Relaxed structures: In2Al3PAs4

In In2Al3PAs4, every In atom was replaced by Ga or Sb. Each began in the structure of In2Al3PAs4, and the atoms and the lattice relaxed within its symmetry.

In2Al3PAs4 (Imm2), relaxed in r2SCAN (VASP):
{"group": "Imm2", "cell": {"a": 4.094, "b": 4.105, "c": 29.056}, "sites": [["Al", "2a", 0, 0, 0.3986], ["Al", "2a", 0, 0, 0.5974], ["Al", "2a", 0, 0, 0.8028], ["As", "2b", 0, 0.5, 0.2557], ["As", "2b", 0, 0.5, 0.4455], ["As", "2b", 0, 0.5, 0.6442], ["As", "2b", 0, 0.5, 0.8506], ["In", "2a", 0, 0, 0.0014], ["In", "2a", 0, 0, 0.2], ["P", "2b", 0, 0.5, 0.0537]]}

Ga2Al3PAs4 (Imm2), relaxed in PBEsol (VASP):
{"group": "Imm2", "cell": {"a": 3.982, "b": 3.983, "c": 28.122}, "sites": [["Al", "2a", 0, 0, 0.2002], ["Al", "2a", 0, 0, 0.4029], ["Al", "2a", 0, 0, 0.5984], ["As", "2b", 0, 0.5, 0.0476], ["As", "2b", 0, 0.5, 0.2509], ["As", "2b", 0, 0.5, 0.6493], ["As", "2b", 0, 0.5, 0.8522], ["Ga", "2a", 0, 0, 0.8017], ["Ga", "2a", 0, 0, 0.997], ["P", "2b", 0, 0.5, 0.4498]]}

Sb2Al3PAs4 (Imm2), unstable to distortion according to a learned potential, relaxed in PBEsol (VASP):
{"group": "Imm2", "cell": {"a": 4.048, "b": 4.132, "c": 31.127}, "sites": [["Al", "2a", 0, 0, 0.3956], ["Al", "2a", 0, 0, 0.5966], ["Al", "2a", 0, 0, 0.8064], ["As", "2b", 0, 0.5, 0.2615], ["As", "2b", 0, 0.5, 0.4395], ["As", "2b", 0, 0.5, 0.6401], ["As", "2b", 0, 0.5, 0.8505], ["P", "2b", 0, 0.5, 0.0565], ["Sb", "2a", 0, 0, 0.0013], ["Sb", "2a", 0, 0, 0.2018]]}

Ga2Al3PAs4 (Imm2), held on the lattice of In2Al3PAs4, relaxed in r2SCAN (VASP):
{"group": "Imm2", "cell": {"a": 4.095, "b": 4.106, "c": 29.036}, "sites": [["Al", "2b", 0, 0.5, 0.4014], ["Al", "2b", 0, 0.5, 0.5974], ["Al", "2b", 0, 0.5, 0.8], ["As", "2a", 0, 0, 0.2494], ["As", "2a", 0, 0, 0.4518], ["As", "2a", 0, 0, 0.6477], ["As", "2a", 0, 0, 0.8507], ["Ga", "2b", 0, 0.5, 0.0027], ["Ga", "2b", 0, 0.5, 0.1985], ["P", "2a", 0, 0, 0.0504]]}

Ga2Al3PAs4 (Imm2), held on the lattice of In2Al3PAs4, relaxed in PBEsol (VASP):
{"group": "Imm2", "cell": {"a": 4.096, "b": 4.106, "c": 28.946}, "sites": [["Al", "2b", 0, 0.5, 0.4016], ["Al", "2b", 0, 0.5, 0.5972], ["Al", "2b", 0, 0.5, 0.7999], ["As", "2a", 0, 0, 0.2492], ["As", "2a", 0, 0, 0.4522], ["As", "2a", 0, 0, 0.6477], ["As", "2a", 0, 0, 0.8507], ["Ga", "2b", 0, 0.5, 0.0029], ["Ga", "2b", 0, 0.5, 0.1984], ["P", "2a", 0, 0, 0.0502]]}
